Relaxed structures: Sb2V2P3Cl3

Hydrostatic pressure was applied to Sb2V2P3Cl3. The atoms and the lattice relaxed at each pressure.

Sb2V2P3Cl3 (Pmm2), spin-polarized, unstable to distortion according to a learned potential, relaxed in AM05 (SIESTA):
{"group": "Pmm2", "cell": {"a": 3.434, "b": 9.077, "c": 7.074}, "sites": [["Cl", "1d", 0.5, 0.5, 0.7037], ["Cl", "2g", 0, 0.2469, 0.493], ["P", "1a", 0, 0, 0.1926], ["P", "1b", 0, 0.5, 0.1513], ["P", "1c", 0.5, 0, 0.7722], ["Sb", "2h", 0.5, 0.2022, 0.0456], ["V", "1a", 0, 0, 0.5456], ["V", "1b", 0, 0.5, 0.4734]]}

Sb2V2P3Cl3 (Pmm2), at 0.5 GPa, spin-polarized, relaxed in PBEsol (VASP):
{"group": "Pmm2", "cell": {"a": 3.375, "b": 9.004, "c": 6.996}, "sites": [["Cl", "1d", 0.5, 0.5, 0.709], ["Cl", "2g", 0, 0.2473, 0.4933], ["P", "1a", 0, 0, 0.1902], ["P", "1b", 0, 0.5, 0.1501], ["P", "1c", 0.5, 0, 0.7731], ["Sb", "2h", 0.5, 0.2034, 0.0444], ["V", "1a", 0, 0, 0.5431], ["V", "1b", 0, 0.5, 0.475]]}

Sb2V2P3Cl3 (Pmm2), at 0.5 GPa, spin-polarized, relaxed in AM05 (SIESTA):
{"group": "Pmm2", "cell": {"a": 3.413, "b": 9.048, "c": 7.04}, "sites": [["Cl", "1d", 0.5, 0.5, 0.7065], ["Cl", "2g", 0, 0.2471, 0.494], ["P", "1a", 0, 0, 0.1915], ["P", "1b", 0, 0.5, 0.1499], ["P", "1c", 0.5, 0, 0.7721], ["Sb", "2h", 0.5, 0.2039, 0.045], ["V", "1a", 0, 0, 0.5442], ["V", "1b", 0, 0.5, 0.4737]]}

Sb2V2P3Cl3 (Pmm2), at 1 GPa, spin-polarized, relaxed in PBEsol (VASP):
{"group": "Pmm2", "cell": {"a": 3.358, "b": 8.979, "c": 6.966}, "sites": [["Cl", "1d", 0.5, 0.5, 0.7114], ["Cl", "2g", 0, 0.2475, 0.4943], ["P", "1a", 0, 0, 0.1891], ["P", "1b", 0, 0.5, 0.1488], ["P", "1c", 0.5, 0, 0.773], ["Sb", "2h", 0.5, 0.205, 0.0439], ["V", "1a", 0, 0, 0.5419], ["V", "1b", 0, 0.5, 0.4755]]}

Sb2V2P3Cl3 (Pmm2), at 1 GPa, spin-polarized, relaxed in AM05 (SIESTA):
{"group": "Pmm2", "cell": {"a": 3.392, "b": 9.019, "c": 7.01}, "sites": [["Cl", "1d", 0.5, 0.5, 0.7094], ["Cl", "2g", 0, 0.2473, 0.4947], ["P", "1a", 0, 0, 0.1904], ["P", "1b", 0, 0.5, 0.1488], ["P", "1c", 0.5, 0, 0.772], ["Sb", "2h", 0.5, 0.2056, 0.0444], ["V", "1a", 0, 0, 0.5428], ["V", "1b", 0, 0.5, 0.4744]]}

Sb2V2P3Cl3 (Pmm2), at 1.5 GPa, spin-polarized, relaxed in PBEsol (VASP):
{"group": "Pmm2", "cell": {"a": 3.341, "b": 8.954, "c": 6.938}, "sites": [["Cl", "1d", 0.5, 0.5, 0.7135], ["Cl", "2g", 0, 0.2476, 0.4954], ["P", "1a", 0, 0, 0.188], ["P", "1b", 0, 0.5, 0.1477], ["P", "1c", 0.5, 0, 0.7728], ["Sb", "2h", 0.5, 0.2064, 0.0433], ["V", "1a", 0, 0, 0.5406], ["V", "1b", 0, 0.5, 0.4759]]}

Sb2V2P3Cl3 (Pmm2), at 1.5 GPa, spin-polarized, relaxed in AM05 (SIESTA):
{"group": "Pmm2", "cell": {"a": 3.373, "b": 8.989, "c": 6.981}, "sites": [["Cl", "1d", 0.5, 0.5, 0.7123], ["Cl", "2g", 0, 0.2475, 0.4955], ["P", "1a", 0, 0, 0.1892], ["P", "1b", 0, 0.5, 0.1481], ["P", "1c", 0.5, 0, 0.7716], ["Sb", "2h", 0.5, 0.2071, 0.0437], ["V", "1a", 0, 0, 0.5414], ["V", "1b", 0, 0.5, 0.4752]]}

Sb2V2P3Cl3 (Pmm2), at 2 GPa, spin-polarized, relaxed in PBEsol (VASP):
{"group": "Pmm2", "cell": {"a": 3.324, "b": 8.925, "c": 6.915}, "sites": [["Cl", "1d", 0.5, 0.5, 0.7155], ["Cl", "2g", 0, 0.2478, 0.4969], ["P", "1a", 0, 0, 0.187], ["P", "1b", 0, 0.5, 0.147], ["P", "1c", 0.5, 0, 0.7723], ["Sb", "2h", 0.5, 0.2079, 0.0424], ["V", "1a", 0, 0, 0.5392], ["V", "1b", 0, 0.5, 0.4764]]}

Sb2V2P3Cl3 (Pmm2), at 2 GPa, spin-polarized, relaxed in AM05 (SIESTA):
{"group": "Pmm2", "cell": {"a": 3.354, "b": 8.959, "c": 6.955}, "sites": [["Cl", "1d", 0.5, 0.5, 0.7148], ["Cl", "2g", 0, 0.2476, 0.4964], ["P", "1a", 0, 0, 0.1881], ["P", "1b", 0, 0.5, 0.1475], ["P", "1c", 0.5, 0, 0.7713], ["Sb", "2h", 0.5, 0.2087, 0.0428], ["V", "1a", 0, 0, 0.54], ["V", "1b", 0, 0.5, 0.4759]]}
